Relaxed structures: Au5Ag4Zn

Films of Au5Ag4Zn were cut with (110) or (101) faces. Each has the bulk's composition, and bare surfaces. Indices refer to the conventional cell of the ordered crystal (P4/mmm). On the tetragonal axes of the simpler crystal in which Zn and Ag aren't told apart, (110) is of the type {110} and (101) is of the type {501}. The in-plane lattice was held at the bulk's, and all atoms relaxed.

Au5Ag4Zn (P4/mmm), relaxed in PBEsol:
{"group": "P4/mmm", "cell": {"a": 2.868, "c": 20.034}, "sites": [["Ag", "2g", 0, 0, 0.1021], ["Ag", "2g", 0, 0, 0.3063], ["Au", "1c", 0.5, 0.5, 0], ["Au", "2h", 0.5, 0.5, 0.2042], ["Au", "2h", 0.5, 0.5, 0.4103], ["Zn", "1b", 0, 0, 0.5]]}

The (110) surface of Au5Ag4Zn (P4/mmm), 8.1 Å film, relaxed in r2SCAN:
40
Lattice="20.3493 0 0 0 4.0896 0 0 0 19.0836" pbc="T T F"
Zn 10.175 2.045 6.174
Au 8.565 0 6.473
Au 11.784 0 6.473
Ag 2.102 2.045 6.499
Ag 6.319 2.045 6.46
Ag 14.03 2.045 6.46
Ag 18.248 2.045 6.499
Au 0 0 6.592
Au 4.208 0 6.572
Au 16.142 0 6.572
Ag 2.114 0 8.539
Ag 6.321 0 8.493
Ag 14.028 0 8.493
Ag 18.235 0 8.539
Au 0 2.045 8.529
Au 4.229 2.045 8.523
Au 8.384 2.045 8.479
Au 11.965 2.045 8.479
Au 16.121 2.045 8.523
Zn 10.175 0 8.608
Ag 2.114 2.045 10.545
Zn 10.175 2.045 10.475
Ag 18.235 2.045 10.545
Au 0 0 10.555
Au 4.229 0 10.561
Au 8.384 0 10.604
Au 11.965 0 10.604
Au 16.121 0 10.561
Ag 6.321 2.045 10.591
Ag 14.028 2.045 10.591
Au 0 2.045 12.491
Au 4.208 2.045 12.512
Au 16.142 2.045 12.512
Ag 2.102 0 12.584
Ag 6.319 0 12.623
Ag 14.03 0 12.623
Ag 18.248 0 12.584
Au 8.565 2.045 12.61
Au 11.784 2.045 12.61
Zn 10.175 0 12.91

The (110) surface of Au5Ag4Zn (P4/mmm), 8.1 Å film, relaxed in PBEsol:
40
Lattice="20.0343 0 0 0 4.0559 0 0 0 19.0836" pbc="T T F"
Zn 10.017 2.028 6.226
Au 8.385 0 6.507
Au 11.649 0 6.507
Ag 2.065 2.028 6.527
Ag 6.203 2.028 6.489
Ag 13.832 2.028 6.489
Ag 17.97 2.028 6.527
Au 0 0 6.61
Au 4.129 0 6.593
Au 15.905 0 6.593
Ag 2.074 0 8.548
Ag 6.206 0 8.506
Ag 13.828 0 8.506
Ag 17.961 0 8.548
Au 0 2.028 8.534
Au 4.151 2.028 8.53
Au 8.239 2.028 8.495
Au 11.795 2.028 8.495
Au 15.884 2.028 8.53
Zn 10.017 0 8.599
Au 0 0 10.55
Ag 2.074 2.028 10.536
Zn 10.017 2.028 10.485
Ag 17.961 2.028 10.536
Au 4.151 0 10.554
Au 8.239 0 10.589
Au 11.795 0 10.589
Au 15.884 0 10.554
Ag 6.206 2.028 10.577
Ag 13.828 2.028 10.577
Au 0 2.028 12.474
Au 4.129 2.028 12.49
Au 15.905 2.028 12.49
Ag 2.065 0 12.556
Ag 6.203 0 12.594
Ag 13.832 0 12.594
Ag 17.97 0 12.556
Au 8.385 2.028 12.577
Au 11.649 2.028 12.577
Zn 10.017 0 12.857

The (101) surface of Au5Ag4Zn (P4/mmm), 11.4 Å film, relaxed in r2SCAN:
40
Lattice="20.5537 0 0 0 2.8918 0 0 0 23.846" pbc="T T F"
Au 11.989 1.446 6.44
Ag 2.055 0 6.653
Ag 6.169 0 7.135
Au 16.153 1.446 7.19
Zn 10.114 0 7.465
Au 20.393 1.446 7.663
Ag 13.885 0 8.095
Au 3.97 1.446 8.167
Au 8.205 1.446 8.496
Ag 18.12 0 8.657
Ag 1.693 0 9.437
Au 11.672 1.446 9.401
Ag 5.868 0 9.929
Au 15.764 1.446 9.968
Zn 9.662 0 10.393
Au 19.917 1.446 10.508
Ag 13.492 0 11.073
Au 3.575 1.446 11.058
Ag 17.646 0 11.6
Au 7.767 1.446 11.551
Ag 1.257 0 12.246
Au 11.136 1.446 12.295
Ag 5.411 0 12.773
Au 15.328 1.446 12.788
Au 19.54 1.446 13.338
Zn 9.241 0 13.453
Ag 13.035 0 13.917
Au 3.139 1.446 13.878
Ag 17.21 0 14.409
Au 7.231 1.446 14.445
Ag 0.783 0 15.189
Au 10.699 1.446 15.35
Au 14.933 1.446 15.679
Ag 5.018 0 15.751
Au 19.064 1.446 16.183
Zn 8.789 0 16.381
Ag 12.734 0 16.711
Au 2.75 1.446 16.656
Ag 16.849 0 17.193
Au 6.915 1.446 17.406

The (101) surface of Au5Ag4Zn (P4/mmm), 11.4 Å film, relaxed in PBEsol:
40
Lattice="20.2385 0 0 0 2.8679 0 0 0 23.846" pbc="T T F"
Au 11.826 1.434 6.522
Ag 2.012 0 6.696
Ag 6.052 0 7.186
Au 15.928 1.434 7.214
Zn 9.929 0 7.526
Au 20.066 1.434 7.709
Ag 13.701 0 8.137
Au 3.881 1.434 8.221
Au 8.028 1.434 8.593
Ag 17.836 0 8.707
Au 11.509 1.434 9.412
Ag 1.65 0 9.455
Ag 5.749 0 9.955
Au 15.534 1.434 9.969
Zn 9.514 0 10.425
Au 19.61 1.434 10.523
Ag 13.303 0 11.073
Au 3.5 1.434 11.076
Ag 17.379 0 11.606
Au 7.61 1.434 11.578
Ag 1.234 0 12.24
Au 11.003 1.434 12.268
Ag 5.31 0 12.773
Au 15.113 1.434 12.77
Au 19.242 1.434 13.323
Zn 9.099 0 13.421
Ag 12.865 0 13.892
Au 3.079 1.434 13.877
Ag 16.963 0 14.391
Au 7.104 1.434 14.434
Ag 0.777 0 15.139
Au 10.586 1.434 15.253
Au 14.732 1.434 15.625
Ag 4.912 0 15.709
Au 18.785 1.434 16.137
Zn 8.685 0 16.32
Au 2.685 1.434 16.632
Ag 12.561 0 16.66
Ag 16.601 0 17.15
Au 6.787 1.434 17.324
